Computed properties of Sc4PtNi2In (R-3m)

This crystal was built from Sc4PtCu2Ga (R-3m) by replacing Cu by Ni, then replacing Ga by In.

How was it computed?
The geometry is from r2SCAN (500 eV cutoff) under symmetry constraints. Values from PBEsol and the machine-learned potential MACE-MPA-0 follow a separate relaxation.

Computing times, on virtual CPUs of a shared AMD EPYC server
Method | k-points | One run
r2SCAN | 9×9×9 | 1.7 min on 1 CPU
PBEsol | 9×9×9 | 61 s on 1 CPU
r2SCAN+rVV10 | 9×9×9 | 50 s on 1 CPU
MACE-MPA-0 | n/a | under 1 s on 1 CPU
One run is the wall time to compute the 8-atom cell from scratch, at fixed geometry with those k-points, plus any analysis of its bands, orbitals and charges, which differs between methods.

The properties listed below are for a state with no moment on Ni. The density of states is a broadened average over interpolated bands, and can be 20% or more from the value at the Fermi level itself.

What does the calculation predict?
Formation energy (eV/atom): r2SCAN gives −0.680, PBEsol gives −0.643, MACE-MPA-0 gives −0.634
Volume per atom (Å³): r2SCAN gives 17.89, PBEsol gives 17.45, MACE-MPA-0 gives 18.14
Bulk modulus (GPa): r2SCAN gives 110, PBEsol gives 113, MACE-MPA-0 gives 92
Density of states at E_F (states/eV per atom): r2SCAN gives 0.61, PBEsol gives 0.68
Shear modulus (GPa): r2SCAN gives 36, PBEsol gives 35, MACE-MPA-0 gives 31
Debye temperature from elasticity (K): r2SCAN gives 288, PBEsol gives 285, MACE-MPA-0 gives 270

It has no band gap in r2SCAN, and the states at the Fermi level are mainly Sc d and Ni d.

What is known of its stability?
At 0 K, PBEsol finds no imaginary vibration at the zone centre, though MACE-MPA-0 finds it unstable, with imaginary vibration at the zone centre (down to 33i cm⁻¹).

Where are the atoms?
The crystal is trigonal (R-3m). Its primitive cell in extended XYZ format, in Å:
8
Lattice="2.3238 4.025 0 -2.3238 4.025 0 0 -2.6833 7.65" pbc="T T T"
Sc 0 0 2.714
Sc 0 5.367 4.936
Sc 0 2.683 0.846
Sc 0 2.683 6.804
Ni 0 0 5.544
Ni 0 5.367 2.106
In 0 2.683 3.825
Pt 0 0 0